Tetragonal CaGeCl4 from first principles

CaGeCl4 was modelled from BaGeF4 (P4/nmm; itself made from BaSnF4 by substitution) by replacing F by Cl, then replacing Ba by Ca.

Method
We optimised the atoms and lattice with plane-wave rev-vdW-DF2 in VASP, keeping the symmetry. We then ran the hybrid HSE06@PBE (GPAW) on the result.

Computing times, on virtual CPUs of a shared server
Method | k-points | One run
rev-vdW-DF2 (VASP) | 5×5×2 | not given
HSE06@PBE (GPAW) | 3×3×1 | 2.1 min on 2 CPUs
One run is the wall time to compute the 12-atom cell from scratch, at fixed geometry with those k-points, plus any analysis of its bands, orbitals and charges, which differs between methods.

A machine-learned potential finds that this structure, once disturbed, distorts and gains at least 153 meV per atom. The HSE06@PBE k-mesh misses a band edge, which was reached by a step of 0.35 eV along the rev-vdW-DF2 bands. In rev-vdW-DF2, the valence edge lies off the points of symmetry and was only roughly located, which at times puts the hole mass 10% or more off.

Structure
The crystal is tetragonal (P4/nmm). Its primitive cell in POSCAR format:
CaGeCl4
1.0
5.1094 0 0
0 5.1094 0
0 0 11.029
Cl Ge Ca
8 2 2
Direct
0 0 0.8394
0.5 0.5 0.8394
0.5 0.5 0.1606
0 0 0.1606
0 0 0.5
0.5 0.5 0.5
0 0.5 0.3234
0.5 0 0.6766
0 0.5 0.1113
0.5 0 0.8887
0 0.5 0.6348
0.5 0 0.3652

Ge has 5 Cl at 2.34 to 2.61 Å.

Properties
Property | rev-vdW-DF2 | HSE06@PBE
Band gap (eV) | 2.97 | 4.11
Formation energy (eV/atom) | −1.589 | n/a
Volume per atom (Å³) | 23.99 | n/a
Harmonic-mean electron mass (m_e) | 0.671 | n/a
Harmonic-mean hole mass (m_e) | 1.28 | n/a

In rev-vdW-DF2 the gap is indirect; the valence edge is mainly Cl p. GLLB-SC in the program GPAW has no result, as it didn't converge within the allowed steps.